Relaxed structures: IrRh2

In IrRh2, every Ir atom was replaced by Cu, Ru or Pd. Each began in the structure of IrRh2, and the atoms and the lattice relaxed within its symmetry.

IrRh2 (P-3m1), relaxed in r2SCAN (our DFT code):
{"group": "P-3m1", "cell": {"a": 2.696, "c": 6.612}, "sites": [["Ir", "1a", 0, 0, 0], ["Rh", "2d", "1/3", "2/3", 0.3326]]}

IrRh2 (P-3m1), relaxed in PBEsol (our DFT code):
{"group": "P-3m1", "cell": {"a": 2.684, "c": 6.58}, "sites": [["Ir", "1a", 0, 0, 0], ["Rh", "2d", "1/3", "2/3", 0.3327]]}

IrRh2 (P-3m1), relaxed in LDA (VASP):
{"group": "P-3m1", "cell": {"a": 2.673, "c": 6.547}, "sites": [["Ir", "1a", 0, 0, 0], ["Rh", "2d", "1/3", "2/3", 0.3334]]}

IrRh2 (P-3m1), relaxed in vdW-DF2 (VASP):
{"group": "P-3m1", "cell": {"a": 2.798, "c": 6.861}, "sites": [["Ir", "1a", 0, 0, 0], ["Rh", "2d", "1/3", "2/3", 0.3328]]}

IrRh2 (P-3m1), relaxed in SCAN (VASP):
{"group": "P-3m1", "cell": {"a": 2.672, "c": 6.573}, "sites": [["Ir", "1a", 0, 0, 0], ["Rh", "2d", "1/3", "2/3", 0.3317]]}

CuRh2 (P-3m1), relaxed in LDA (VASP):
{"group": "P-3m1", "cell": {"a": 2.632, "c": 6.335}, "sites": [["Cu", "1a", 0, 0, 0], ["Rh", "2d", "1/3", "2/3", 0.3304]]}

CuRh2 (P-3m1), relaxed in vdW-DF2 (VASP):
{"group": "P-3m1", "cell": {"a": 2.77, "c": 6.682}, "sites": [["Cu", "1a", 0, 0, 0], ["Rh", "2d", "1/3", "2/3", 0.3311]]}

CuRh2 (P-3m1), relaxed in SCAN (VASP):
{"group": "P-3m1", "cell": {"a": 2.652, "c": 6.387}, "sites": [["Cu", "1a", 0, 0, 0], ["Rh", "2d", "1/3", "2/3", 0.3305]]}

RuRh2 (P-3m1), relaxed in LDA (VASP):
{"group": "P-3m1", "cell": {"a": 2.654, "c": 6.503}, "sites": [["Rh", "2d", "1/3", "2/3", 0.3284], ["Ru", "1a", 0, 0, 0]]}

RuRh2 (P-3m1), relaxed in vdW-DF2 (VASP):
{"group": "P-3m1", "cell": {"a": 2.78, "c": 6.812}, "sites": [["Rh", "2d", "1/3", "2/3", 0.327], ["Ru", "1a", 0, 0, 0]]}

RuRh2 (P-3m1), relaxed in SCAN (VASP):
{"group": "P-3m1", "cell": {"a": 2.673, "c": 6.547}, "sites": [["Rh", "2d", "1/3", "2/3", 0.3277], ["Ru", "1a", 0, 0, 0]]}

PdRh2 (P-3m1), relaxed in LDA (VASP):
{"group": "P-3m1", "cell": {"a": 2.677, "c": 6.558}, "sites": [["Pd", "1a", 0, 0, 0], ["Rh", "2d", "1/3", "2/3", 0.3387]]}

PdRh2 (P-3m1), relaxed in vdW-DF2 (VASP):
{"group": "P-3m1", "cell": {"a": 2.819, "c": 6.923}, "sites": [["Pd", "1a", 0, 0, 0], ["Rh", "2d", "1/3", "2/3", 0.3404]]}

PdRh2 (P-3m1), relaxed in SCAN (VASP):
{"group": "P-3m1", "cell": {"a": 2.702, "c": 6.615}, "sites": [["Pd", "1a", 0, 0, 0], ["Rh", "2d", "1/3", "2/3", 0.3396]]}

CuRh2 (P-3m1), held on the lattice of IrRh2, relaxed in r2SCAN (our DFT code):
{"group": "P-3m1", "cell": {"a": 2.696, "c": 6.612}, "sites": [["Cu", "1a", 0, 0, 0], ["Rh", "2d", "1/3", "2/3", 0.3328]]}

CuRh2 (P-3m1), held on the lattice of IrRh2, relaxed in PBEsol (our DFT code):
{"group": "P-3m1", "cell": {"a": 2.684, "c": 6.58}, "sites": [["Cu", "1a", 0, 0, 0], ["Rh", "2d", "1/3", "2/3", 0.3332]]}

CuRh2 (P-3m1), held on the lattice of IrRh2, relaxed in LDA (VASP):
{"group": "P-3m1", "cell": {"a": 2.673, "c": 6.548}, "sites": [["Cu", "1a", 0, 0, 0], ["Rh", "2d", "1/3", "2/3", 0.3331]]}

CuRh2 (P-3m1), held on the lattice of IrRh2, relaxed in vdW-DF2 (VASP):
{"group": "P-3m1", "cell": {"a": 2.798, "c": 6.861}, "sites": [["Cu", "1a", 0, 0, 0], ["Rh", "2d", "1/3", "2/3", 0.3332]]}

CuRh2 (P-3m1), held on the lattice of IrRh2, relaxed in SCAN (VASP):
{"group": "P-3m1", "cell": {"a": 2.672, "c": 6.573}, "sites": [["Cu", "1a", 0, 0, 0], ["Rh", "2d", "1/3", "2/3", 0.3325]]}
